Relaxed structures: Ga5P3As2

Shear strain was applied to Ga5P3As2 between [010] and [001]. The strain is the decrease of the right angle between them, in hundredths of a radian. Indices refer to the conventional cell of the ordered crystal (C2). On the cubic axes of the simpler crystal in which P and As aren't told apart, [001] is of the type <310> and [010] is of the type <100>. Only the atoms relaxed in the strained cells.

Ga5P3As2 (C2), relaxed in HSE06 (VASP):
{"group": "C2", "cell": {"a": 12.406, "b": 5.55, "c": 8.773, "beta": 134.98}, "sites": [["As", "4c", 0.2, 0.9501, 0.1017], ["Ga", "2a", 0, 0.2154, 0], ["Ga", "4c", 0.0932, 0.6998, 0.7912], ["Ga", "4c", 0.1976, 0.1926, 0.5933], ["P", "2b", 0, 0.9497, 0.5], ["P", "4c", 0.102, 0.4499, 0.3035]]}

Ga5P3As2 (C2), relaxed in PBEsol (VASP):
{"group": "C2", "cell": {"a": 12.345, "b": 5.524, "c": 8.73, "beta": 134.97}, "sites": [["As", "4c", 0.2, 0.95, 0.1018], ["Ga", "2a", 0, 0.2166, 0], ["Ga", "4c", 0.0928, 0.6998, 0.7907], ["Ga", "4c", 0.1974, 0.192, 0.5928], ["P", "2b", 0, 0.9498, 0.5], ["P", "4c", 0.1021, 0.45, 0.3038]]}

Ga5P3As2 (C2), +1.12% shear strain between [010] and [001], relaxed in HSE06 (VASP):
10
Lattice="2.751 -4.3693 4.3889 -2.8001 -4.4004 4.3889 0 -0.0051 -8.7775" pbc="T T T"
As -0.282 -0.871 -7.025
Ga -1.604 -4.396 -4.385
P -0.292 -2.625 -3.497
Ga 1.05 -3.465 -1.731
Ga -1.7 -6.132 -0.815
P -0.303 -4.392 -0.003
Ga -1.682 -2.657 0.822
Ga 1.039 -5.293 1.738
P -0.313 -6.157 3.491
As -0.322 -7.912 7.019

Ga5P3As2 (C2), +1.12% shear strain between [010] and [001], relaxed in PBEsol (VASP):
10
Lattice="2.7374 -4.3468 4.3672 -2.7863 -4.3777 4.3672 0 -0.0051 -8.734" pbc="T T T"
As -0.281 -0.865 -6.991
Ga -1.59 -4.373 -4.363
P -0.29 -2.61 -3.478
Ga 1.042 -3.445 -1.721
Ga -1.692 -6.099 -0.807
P -0.301 -4.369 -0.003
Ga -1.673 -2.644 0.814
Ga 1.031 -5.268 1.728
P -0.311 -6.127 3.472
As -0.321 -7.873 6.984

Ga5P3As2 (C2), +1.12% shear strain between [010] and [001], relaxed in r2SCAN (VASP):
10
Lattice="2.7438 -4.3568 4.3766 -2.7928 -4.3878 4.3766 0 -0.0053 -8.7531" pbc="T T T"
As -0.281 -0.868 -7.006
Ga -1.598 -4.384 -4.373
P -0.291 -2.617 -3.487
Ga 1.047 -3.455 -1.726
Ga -1.696 -6.115 -0.812
P -0.303 -4.379 -0.003
Ga -1.677 -2.649 0.819
Ga 1.035 -5.279 1.732
P -0.312 -6.14 3.481
As -0.321 -7.89 6.999

Ga5P3As2 (C2), +2.25% shear strain between [010] and [001], relaxed in HSE06 (VASP):
10
Lattice="2.7263 -4.3536 4.3889 -2.8249 -4.4161 4.3889 -0.0001 -0.0051 -8.7775" pbc="T T T"
As -0.286 -0.876 -7.029
Ga -1.629 -4.402 -4.382
P -0.306 -2.629 -3.5
Ga 1.031 -3.457 -1.728
Ga -1.735 -6.139 -0.812
P -0.328 -4.396 -0.007
Ga -1.697 -2.664 0.825
Ga 1.008 -5.285 1.741
P -0.348 -6.161 3.488
As -0.367 -7.916 7.015

Ga5P3As2 (C2), +2.25% shear strain between [010] and [001], relaxed in PBEsol (VASP):
10
Lattice="2.7128 -4.3312 4.3672 -2.8109 -4.3933 4.3672 -0.0001 -0.0051 -8.734" pbc="T T T"
As -0.285 -0.87 -6.995
Ga -1.614 -4.379 -4.36
P -0.305 -2.614 -3.481
Ga 1.023 -3.436 -1.718
Ga -1.726 -6.106 -0.804
P -0.326 -4.373 -0.007
Ga -1.689 -2.651 0.818
Ga 1 -5.26 1.731
P -0.346 -6.131 3.469
As -0.365 -7.877 6.98

Ga5P3As2 (C2), +2.25% shear strain between [010] and [001], relaxed in r2SCAN (VASP):
10
Lattice="2.7191 -4.3412 4.3766 -2.8175 -4.4035 4.3766 -0.0001 -0.0053 -8.7531" pbc="T T T"
As -0.285 -0.873 -7.009
Ga -1.623 -4.39 -4.37
P -0.306 -2.621 -3.49
Ga 1.028 -3.446 -1.723
Ga -1.73 -6.121 -0.808
P -0.328 -4.383 -0.007
Ga -1.692 -2.656 0.822
Ga 1.004 -5.271 1.735
P -0.347 -6.144 3.478
As -0.366 -7.894 6.995

Ga5P3As2 (C2), +3.38% shear strain between [010] and [001], relaxed in HSE06 (VASP):
10
Lattice="2.7015 -4.3379 4.3889 -2.8497 -4.4318 4.3889 -0.0001 -0.0051 -8.7775" pbc="T T T"
As -0.291 -0.88 -7.032
Ga -1.654 -4.408 -4.378
P -0.321 -2.632 -3.503
Ga 1.011 -3.448 -1.725
Ga -1.769 -6.146 -0.808
P -0.353 -4.4 -0.01
Ga -1.712 -2.671 0.829
Ga 0.978 -5.277 1.744
P -0.383 -6.165 3.485
As -0.412 -7.921 7.012

Ga5P3As2 (C2), +3.38% shear strain between [010] and [001], relaxed in PBEsol (VASP):
10
Lattice="2.6881 -4.3156 4.3672 -2.8356 -4.4089 4.3672 -0.0001 -0.0051 -8.734" pbc="T T T"
As -0.289 -0.874 -6.999
Ga -1.639 -4.384 -4.356
P -0.319 -2.618 -3.484
Ga 1.004 -3.428 -1.714
Ga -1.761 -6.113 -0.8
P -0.351 -4.377 -0.011
Ga -1.704 -2.657 0.821
Ga 0.969 -5.252 1.735
P -0.381 -6.135 3.466
As -0.41 -7.882 6.977

Ga5P3As2 (C2), +3.38% shear strain between [010] and [001], relaxed in r2SCAN (VASP):
10
Lattice="2.6944 -4.3255 4.3766 -2.8422 -4.4191 4.3766 -0.0001 -0.0053 -8.7531" pbc="T T T"
As -0.289 -0.877 -7.013
Ga -1.648 -4.396 -4.367
P -0.32 -2.625 -3.493
Ga 1.008 -3.438 -1.72
Ga -1.765 -6.128 -0.804
P -0.352 -4.387 -0.01
Ga -1.707 -2.663 0.826
Ga 0.974 -5.262 1.738
P -0.381 -6.148 3.475
As -0.411 -7.898 6.992
